Computed properties of Nb5Ga3C (P63/mcm)

Nb5Ga3C was derived from Zr5Al3C (P63/mcm) by replacing Zr by Nb, then replacing Al by Ga.

We optimised the atoms and lattice with plane-wave r2SCAN in VASP, keeping the symmetry. For comparison we relaxed it with PBEsol (GPAW) and the machine-learned potential SevenNet-0.

Computing times, on virtual CPUs of a shared Intel Xeon server
Method | k-points | One run
r2SCAN (VASP) | 5×5×6 | not given
PBEsol (GPAW) | 5×5×6 | 3.4 min on 4 CPUs
SevenNet-0 | n/a | under 1 s on 1 CPU
One run is the wall time to compute the 18-atom cell from scratch, at fixed geometry with those k-points, plus any analysis of its bands, orbitals and charges, which differs between methods.

The formation energy's elemental references include diamond-cubic C. The density of states is a broadened average over interpolated bands, and can be 20% or more from the value at the Fermi level itself.

The crystal is hexagonal (P63/mcm). Its primitive cell in fractional coordinates:
a, b, c = 7.728, 7.728, 5.345 Å; α, β, γ = 90°, 90°, 120°
C 0 0 0
C 0 0 0.5
Ga 0.5933 0 0.25
Ga 0.4067 0 0.75
Ga 0.5933 0.5933 0.75
Ga 0.4067 0.4067 0.25
Ga 0 0.5933 0.25
Ga 0 0.4067 0.75
Nb 0.3333 0.6667 0
Nb 0.6667 0.3333 0
Nb 0.6667 0.3333 0.5
Nb 0.3333 0.6667 0.5
Nb 0.2329 0 0.25
Nb 0.7671 0 0.75
Nb 0.2329 0.2329 0.75
Nb 0.7671 0.7671 0.25
Nb 0 0.2329 0.25
Nb 0 0.7671 0.75

Property | Method and value
Formation energy (eV/atom) | r2SCAN gives −0.549, PBEsol gives −0.514, SevenNet-0 gives −0.446
Volume per atom (Å³) | r2SCAN gives 15.36, PBEsol gives 15.07, SevenNet-0 gives 15.78
Bulk modulus (GPa) | SevenNet-0 gives 184
Density of states within 0.4 eV of E_F (states/eV per atom) | r2SCAN gives 0.39, PBEsol gives 0.44

It has no band gap in r2SCAN, and the states at the Fermi level are mainly Nb d.

At 0 K, SevenNet-0 finds no imaginary vibration in a supercell of 36 atoms.